Computed properties of Pd8In2SnPbSb4 (Cmmm)

This crystal was derived from Au4InSnSb2 (Fmmm) by replacing 50% of the Sn by Pb in an ordered pattern, then replacing Au by Pd.

How was it computed?
The geometry is from r2SCAN (500 eV cutoff) under symmetry constraints. Values from the hybrid HSE06 and PBEsol follow a separate relaxation.

Computing times, on virtual CPUs of a shared AMD EPYC server
Method | k-points | One run
r2SCAN | 5×5×4 | 68 s on 2 CPUs
PBEsol | 5×5×4 | 79 s on 1 CPU
HSE06 | 5×5×4 | 63 s on 12 CPUs
HSEsol | 5×5×4 | 86 s on 8 CPUs
One run is the wall time to compute the 16-atom cell from scratch, at fixed geometry with those k-points, plus any analysis of its bands, orbitals and charges, which differs between methods.

The cell's proportions changed by 33% as it relaxed. A machine-learned potential finds that this structure, once disturbed, distorts and gains at least 130 meV per atom. HSE06 tends to make a metal's bands too wide and its moments too large, so a GGA is often nearer to measurement. The density of states is a broadened average over interpolated bands, and can be 20% or more from the value at the Fermi level itself.

What does the calculation predict?
Formation energy (eV/atom): r2SCAN gives −0.245, HSE06 gives −0.369, PBEsol gives −0.230
Volume per atom (Å³): r2SCAN gives 20.69, HSE06 gives 20.49, PBEsol gives 20.04
Density of states within 0.4 eV of E_F (states/eV per atom): r2SCAN gives 0.45, HSE06 gives 0.39, PBEsol gives 0.48
Highest phonon at Γ (cm⁻¹): PBEsol gives 189

It has no band gap in r2SCAN. It has none in HSE06 or HSEsol either.

What is known of its stability?
At 0 K, PBEsol finds it unstable, with imaginary vibration at the zone centre (down to 107i cm⁻¹).

Where are the atoms?
The crystal is orthorhombic (Cmmm). Its primitive cell in extended XYZ format, in Å:
16
Lattice="4.284 5.6266 0 4.284 -5.6266 0 0 0 -6.8682" pbc="T T T"
In 0 0 0
In 4.284 0 -3.434
Pb 0 0 -3.434
Sn 4.284 0 0
Sb 2.142 2.813 -1.722
Sb 2.142 -2.813 -5.146
Sb 2.142 2.813 -5.146
Sb 2.142 -2.813 -1.722
Pd 2.191 0 -1.657
Pd 6.377 0 -5.211
Pd 6.377 0 -1.657
Pd 2.191 0 -5.211
Pd 4.284 2.694 -3.434
Pd 4.284 -2.845 0
Pd 4.284 -2.694 -3.434
Pd 4.284 2.845 0